Tetragonal ZnMnP from first principles

This crystal was built from MgMnP (P4/nmm) by replacing Mg by Zn.

Method
We optimised the atoms and lattice with plane-wave r2SCAN in our DFT code, keeping the symmetry. We then ran PBEsol+SOC (VASP) on the result. For comparison we relaxed it with the hybrid HSE06 (our DFT code) and PBEsol (our DFT code).

Computing times, on virtual CPUs of a shared AMD EPYC server
Method | k-points | One run
r2SCAN (our DFT code) | 11×11×7 | 92 s on 1 CPU
PBEsol (our DFT code) | 11×11×7 | 67 s on 1 CPU
PBEsol+SOC (VASP) | 11×11×7 | not given
r2SCAN+rVV10 (VASP) | 11×11×7 | not given
HSE06 (our DFT code) | 9×9×6 | 85 s on 8 CPUs
PBEsol+DMFT (w2dynamics) | 12×12×8 | not given
One run is the wall time to compute the 6-atom cell from scratch, at fixed geometry with those k-points, plus any analysis of its bands, orbitals and charges, which differs between methods. DMFT's k-points and times are for primitive cells, which can have fewer atoms, and one run covers its bands and all the iterations of its loop.

r2SCAN tends to overstate a metal's moments. The formation energy's elemental references include antiferromagnetic fcc Mn and orthorhombic P. HSE06 tends to make a metal's bands too wide and its moments too large, so a GGA is often nearer to measurement. The density of states is a broadened average over interpolated bands, and can be 20% or more from the value at the Fermi level itself. Bulk ZnMnP was computed with parallel spins. At its relaxed geometry under PBEsol, the lower of two antiparallel starts ends within 15 meV per magnetic atom, so the true order is left open. That test may not hold for r2SCAN, which finds much larger moments.

Structure
Tetragonal, P4/nmm (No. 129, origin choice 1), with a = 3.741 Å, c = 5.782 Å
Zn 2c (1/2, 0, 0.330)
P 2c (0, 1/2, 0.262)
Mn 2a (0, 0, 0)

Properties
Property | r2SCAN | HSE06 | PBEsol | PBEsol+SOC
Formation energy (eV/atom) | −0.305 | n/a | −0.362 | n/a
Spin moment per atom (μB) | 0.79 | 1.33 | 0.20 | 0.62
Volume per atom (Å³) | 13.49 | n/a | 12.80 | n/a
Bulk modulus (GPa) | n/a | n/a | 159 | n/a
Density of states at E_F (states/eV per atom) | 0.40 | 0.11 | 0.59 | 0.49
Shear modulus (GPa) | n/a | n/a | 73 | n/a

It has no band gap in r2SCAN, and the states at the Fermi level are mainly Mn d and P p. It has none in HSE06 either. The machine-learned potential MACE-MPA-0 disagrees on the shear modulus, giving 48 GPa. Dynamical mean-field theory (PBEsol+DMFT in w2dynamics; U = 6 eV and J = 0.76 eV on Mn d; a static U of 2 eV on P p) describes the paramagnet at 600 K. Such results depend on U and J, and some true Mott insulators stay metals. The paramagnet is a bad metal, in which d electrons of Mn scatter too strongly to form quasiparticles, so it has no mass enhancement. It has unscreened d moments of up to 1.9 μB.

Stability
At 0 K, r2SCAN finds no imaginary vibration at the zone centre.